Relaxed structures: Ag6AlSn

In Ag6AlSn, one Ag atom in 24 (site 4 of 4) was replaced by Cu or Cd. All runs used one cell of 32 atoms, in which the atoms and the lattice relaxed.

Cu substituting for Ag (site 4 of 4) in Ag6AlSn (Pmm2), 1 in 24, relaxed in PBE:
32
Lattice="4.7324 -6.0033 -5.1173 -4.7324 5.9864 -5.0975 4.7324 6.0033 5.1173" pbc="T T T"
Al -0.001 -0.01 -8.545
Ag 2.366 -0.001 -6.863
Sn 2.366 2.987 -6.742
Ag -0.035 1.403 -5.905
Ag 0.01 4.564 -5.942
Ag 2.366 -1.465 -4.232
Ag 2.366 1.422 -4.24
Ag -2.366 4.572 -4.227
Ag 2.366 4.556 -4.229
Al 4.778 0.027 -3.46
Ag -0.045 2.947 -3.46
Ag 4.777 2.947 -3.46
Ag 4.73 -2.992 -3.408
Al 0.001 5.994 -3.428
Ag 2.366 -0.009 -1.768
Ag 7.099 0.033 -1.812
Sn 2.366 2.993 -1.673
Sn 7.099 2.97 -1.699
Ag 2.366 5.993 -1.739
Sn 2.366 8.962 -1.546
Ag 0.002 1.456 -0.813
Ag 4.73 1.456 -0.813
Ag -0.012 4.521 -0.843
Ag 4.744 4.521 -0.843
Ag 0.035 7.406 -0.787
Ag -0.01 10.568 -0.824
Ag 2.366 1.466 0.874
Ag 7.099 1.454 0.88
Ag 2.366 4.608 0.853
Cu 2.366 7.395 0.881
Ag 4.735 3.012 1.71
Al 4.687 6.03 1.657

Cd substituting for Ag (site 4 of 4) in Ag6AlSn (Pmm2), 1 in 24, relaxed in PBE:
32
Lattice="4.7548 -6.0626 -5.1104 -4.7548 6.0717 -5.1209 4.7548 6.0626 5.1104" pbc="T T T"
Al 0.002 0.01 -8.57
Ag 2.377 0.015 -6.881
Sn 2.377 3.035 -6.77
Sn -2.377 3.074 -6.85
Sn 2.377 -2.997 -6.703
Ag 0.005 1.475 -5.951
Ag 0 4.608 -5.95
Ag 2.377 -1.416 -4.255
Ag 2.377 1.473 -4.232
Ag -2.377 4.623 -4.246
Ag 2.377 4.602 -4.248
Ag 4.758 -3.046 -3.464
Al -0.002 6.072 -3.459
Al 0.058 -0.051 -3.409
Al 4.697 -0.051 -3.409
Ag -0.001 3.054 -3.428
Ag 4.756 3.054 -3.428
Ag 7.132 -0.011 -1.766
Ag 2.377 6.073 -1.787
Ag 2.377 0.009 -1.747
Sn 2.377 3.042 -1.633
Ag -0.001 1.442 -0.854
Ag 4.756 1.442 -0.854
Ag 0.01 4.638 -0.841
Ag 4.745 4.638 -0.841
Ag -0.005 7.538 -0.84
Ag 0 10.671 -0.839
Ag 2.377 1.442 0.87
Ag 7.132 1.418 0.854
Ag 2.377 4.606 0.876
Cd 2.377 7.524 0.853
Ag 4.752 3.017 1.646
